Crystal record: ScYAl2N4 (P-42m)

This crystal was modelled from ScGaAl2N4 (P-42m; itself made from GaAl3N4 by substitution) by replacing Ga by Y.

Method
The geometry is from PBEsol (VASP, 520 eV cutoff) under symmetry constraints. Single-point runs followed with rVV10 (Quantum ESPRESSO). Values from the machine-learned potential PET-OMAD-S+D3(BJ) follow a separate relaxation.

Computing times, on virtual CPUs of a shared server
Method | k-points | One run
PBEsol (VASP) | 6×6×6 | not given
rVV10 (Quantum ESPRESSO) | 6×6×6 | 3.4 min on 1 CPU
PET-OMAD-S+D3(BJ) | n/a | 1.1 s on 1 CPU
One run is the wall time to compute the 8-atom cell from scratch, at fixed geometry with those k-points, plus any analysis of its bands, orbitals and charges, which differs between methods.

Structure
The crystal is tetragonal, P-42m (No. 111), with a = 4.699 Å, c = 4.737 Å. Its sites are N 4n (0.260, 0.260, 0.285); Al 2f (0, 1/2, 1/2); Sc 1d (1/2, 1/2, 0); Y 1a (0, 0, 0). Y has 4 N at 2.19 Å; Sc has 4 N at 2.09 Å; Al has 4 N at 1.95 Å.

Properties
Band gap (eV): PBEsol gives 1.71, rVV10 gives 1.81
Formation energy (eV/atom): PBEsol gives −1.402, PET-OMAD-S+D3(BJ) gives −1.472
Volume per atom (Å³): PBEsol gives 13.07, PET-OMAD-S+D3(BJ) gives 12.79
Mean static permittivity: PBEsol gives 11.6
Bulk modulus (GPa): PBEsol gives 157, PET-OMAD-S+D3(BJ) gives 163
Harmonic-mean electron mass (m_e): rVV10 gives 0.417
Harmonic-mean hole mass (m_e): PBEsol gives 2.46, rVV10 gives 2.40
Long-wavelength refractive index: PBEsol gives 2.50
Shear modulus (GPa): PBEsol gives 47, PET-OMAD-S+D3(BJ) gives 45
Debye temperature from elasticity (K): PBEsol gives 494, PET-OMAD-S+D3(BJ) gives 484

In PBEsol the gap is direct; the valence edge is mainly N p.

Stability
At 0 K, PBEsol finds no imaginary vibration at the zone centre.